Ti2CuZnSi4 (P-4m2)

Ti2CuZnSi4 was modelled from Hf2CuZnSi4 (P-4m2; itself made from ZrCuSi2 by substitution) by replacing Hf by Ti.

Method
Structure relaxed by PBEsol in the program Quantum ESPRESSO. Relaxed separately: the machine-learned potential PET-OMAD-S.

Computing times, on virtual CPUs of a shared server
Method | k-points | One run
PBEsol (Quantum ESPRESSO) | 11×11×5 | 2.5 min on 6 CPUs
PET-OMAD-S | n/a | under 1 s on 1 CPU
One run is the wall time to compute the 8-atom cell from scratch, at fixed geometry with those k-points, plus any analysis of its bands, orbitals and charges, which differs between methods.

The density of states is a broadened average over interpolated bands, and can be 20% or more from the value at the Fermi level itself.

Structure
The crystal is tetragonal (P-4m2). Its primitive cell in JSON:
{"lattice_angstrom": [[3.5632, 0.0, 0.0], [0.0, 3.5632, 0.0], [0.0, 0.0, 8.5396]], "species": ["Si", "Si", "Si", "Si", "Cu", "Zn", "Ti", "Ti"], "fractional": [[0.0, 0.5, 0.2022], [0.5, 0.0, 0.7978], [0.5, 0.5, 0.5], [0.0, 0.0, 0.5], [0.5, 0.5, 0.0], [0.0, 0.0, 0.0], [0.5, 0.0, 0.2706], [0.0, 0.5, 0.7294]]}

Stability
At 0 K, PET-OMAD-S finds no imaginary vibration in a supercell of 32 atoms.

Properties
Property | Method and value
Formation energy (eV/atom) | PBEsol gives −0.515, PET-OMAD-S gives −0.503
Volume per atom (Å³) | PBEsol gives 13.55, PET-OMAD-S gives 13.55
Bulk modulus (GPa) | PET-OMAD-S gives 128
Density of states at E_F (states/eV per atom) | PBEsol gives 0.20

It has no band gap in PBEsol, and the states at the Fermi level are mainly Ti d.